SnPbSi2O8 (Cmm2)

SnPbSi2O8 was modelled from SnGeSi2O8 (Cmm2; itself made from SiO2 by substitution) by replacing Ge by Pb.

Method
r2SCAN: meta-GGA DFT (our DFT code), gave the structure
HSE06: hybrid DFT (our DFT code), relaxed for itself

Computing times, on virtual CPUs of a shared AMD EPYC server
Method | k-points | One run
r2SCAN (our DFT code) | 6×6×5 | 51 s on 1 CPU
mBJ (VASP) | 6×6×5 | not given
mTASK (VASP) | 6×6×5 | not given
RS-DDH (VASP) | 4×4×3 | not given
HSE06 (our DFT code) | 4×4×3 | 64 s on 1 CPU
One run is the wall time to compute the 12-atom cell from scratch, at fixed geometry with those k-points, plus any analysis of its bands, orbitals and charges, which differs between methods. One run of RS-DDH (VASP) leaves out the run for its permittivity. Semilocal runs correct the energies, forces and stresses of HSE06 (our DFT code) for a coarse k-mesh, and a single run's time leaves them out.

Spin-orbit coupling is left out of the properties listed below, though the crystal holds Pb. For the thermal conductivity, force constants were fitted to randomly displaced supercells, with k-meshes of their own, for the phonons' Boltzmann equation with three-phonon, four-phonon and isotope scattering. The crystal is perfect, ordered and at its 0 K volume, and conduction and scattering by electrons are left out. With r2SCAN or PBEsol, half of about 90 measured crystals came within a fifth and nine in ten within a factor of 2, not counting the softest and most anharmonic, for which no value is given. Heat that tunnels between modes is added, by Wigner's formula. Where vibrations are sensitive to thermal motion, as here, PBEsol has typically come out a sixth too low. A random alloy can conduct several times less than an ordered one, and tens of times less if its masses differ widely. A learned potential lacks long-range dipole forces, and is typically 10 to 25% from DFT. The HSE06 k-mesh is coarse, which can put its gap about 0.05 eV off.

Properties
Property | r2SCAN | HSE06
Band gap (eV) | 1.47 | 2.79
Formation energy (eV/atom) | −1.993 | −1.830
Volume per atom (Å³) | 10.21 | 10.13
Mean lattice thermal conductivity at 300 K (W/(m K)) | 7.75 | n/a

In r2SCAN the gap is direct; the valence edge is mainly O p. Local-orbital LDA in the program SIESTA disagrees on the band gap, giving 0.48 eV.

Stability
At 0 K, r2SCAN finds no imaginary vibration at the zone centre.

Structure
The crystal is orthorhombic (Cmm2). Its primitive cell in POSCAR format:
SnPbSi2O8
1.0
3.1662 -3.2096 0
3.1662 3.2096 0
0 0 6.026
O Si Pb Sn
8 2 1 1
Direct
0.3261 0.6739 0.9706
0.1837 0.1837 0.2892
0.6739 0.3261 0.9706
0.8163 0.8163 0.2892
0.2974 0.7026 0.5265
0.2064 0.2064 0.7141
0.7026 0.2974 0.5265
0.7936 0.7936 0.7141
0.5 0.5 0.7338
0 0 0.5119
0 0 0.9911
0.5 0.5 0.2624